IrPtNi4Si6 (Pmm2)

IrPtNi4Si6 was modelled from CoPtNi4Si6 (Pmm2; itself made from NiSi by substitution) by replacing Co by Ir.

PBEsol: plane-wave DFT (our DFT code), gave the structure
HSE06: hybrid DFT (our DFT code), at the PBEsol geometry
r2SCAN: meta-GGA DFT (our DFT code), relaxed for itself
HSEsol: hybrid DFT (our DFT code), at the PBEsol geometry

Computing times, on virtual CPUs of a shared AMD EPYC server
Method | k-points | One run
PBEsol (our DFT code) | 10×10×2 | 1.8 min on 1 CPU
r2SCAN (our DFT code) | 10×10×2 | 83 s on 1 CPU
HLE17 (VASP) | 10×10×2 | not given
HSE06 (our DFT code) | 10×10×2 | 88 s on 6 CPUs
HSEsol (our DFT code) | 10×10×2 | 79 s on 6 CPUs
One run is the wall time to compute the 12-atom cell from scratch, at fixed geometry with those k-points, plus any analysis of its bands, orbitals and charges, which differs between methods.

The properties listed below are for a state with no moment on Ni. HSE06 tends to make a metal's bands too wide and its moments too large, so a GGA is often nearer to measurement. HSEsol tends to make a metal's bands too wide and its moments too large, so a GGA is often nearer to measurement. HSEsol is HSE06's screened hybrid on PBEsol in place of PBE. The density of states is a broadened average over interpolated bands, and can be 20% or more from the value at the Fermi level itself.

The crystal is orthorhombic (Pmm2). Its primitive cell in POSCAR format:
IrPtNi4Si6
1.0
3.2763 0 0
0 3.1512 0
0 0 14.3032
Si Ir Ni Pt
6 1 4 1
Direct
0 0 0.0569
0.5 0.5 0.2776
0 0 0.379
0.5 0.5 0.6087
0 0 0.7196
0.5 0.5 0.9566
0 0 0.5503
0 0 0.2161
0.5 0.5 0.1174
0.5 0.5 0.4348
0 0 0.8974
0.5 0.5 0.7855

Property | Method and value
Formation energy (eV/atom) | PBEsol gives −0.566, r2SCAN gives −0.460
Volume per atom (Å³) | PBEsol gives 12.31, r2SCAN gives 12.40
Density of states within 0.4 eV of E_F (states/eV per atom) | PBEsol gives 0.26, HSE06 gives 0.16, r2SCAN gives 0.23, HSEsol gives 0.16

It has no band gap in PBEsol. It has none in HSE06 or HSEsol either. The machine-learned potential SevenNet-l3i5 has no result, as it relaxes the crystal to another structure.